Relaxed structures: TaWMoC3

In TaWMoC3, every W atom was replaced by V, Cr or Hf. Each began in the structure of TaWMoC3, and the atoms and the lattice relaxed within its symmetry.

TaVMoC3 (P3m1), unstable to distortion according to a learned potential, relaxed in PBE (VASP):
{"group": "P3m1", "cell": {"a": 3.076, "c": 7.505}, "sites": [["C", "1a", 0, 0, 0.4968], ["C", "1b", "1/3", "2/3", 0.8457], ["C", "1c", "2/3", "1/3", 0.1566], ["Mo", "1b", "1/3", "2/3", 0.3267], ["Ta", "1c", "2/3", "1/3", 0.6726], ["V", "1a", 0, 0, 0.0015]]}

TaHfMoC3 (P3m1), unstable to distortion according to a learned potential, relaxed in PBE (VASP):
{"group": "P3m1", "cell": {"a": 3.183, "c": 7.743}, "sites": [["C", "1a", 0, 0, 0.4974], ["C", "1b", "1/3", "2/3", 0.8256], ["C", "1c", "2/3", "1/3", 0.1775], ["Hf", "1a", 0, 0, 0.0046], ["Mo", "1b", "1/3", "2/3", 0.3374], ["Ta", "1c", "2/3", "1/3", 0.6574]]}

TaHfMoC3 (P3m1), held on the lattice of TaWMoC3, relaxed in PBE (VASP):
{"group": "P3m1", "cell": {"a": 3.116, "c": 7.653}, "sites": [["C", "1a", 0, 0, 0.4967], ["C", "1b", "1/3", "2/3", 0.8261], ["C", "1c", "2/3", "1/3", 0.1777], ["Hf", "1a", 0, 0, 0.0042], ["Mo", "1b", "1/3", "2/3", 0.3365], ["Ta", "1c", "2/3", "1/3", 0.6589]]}
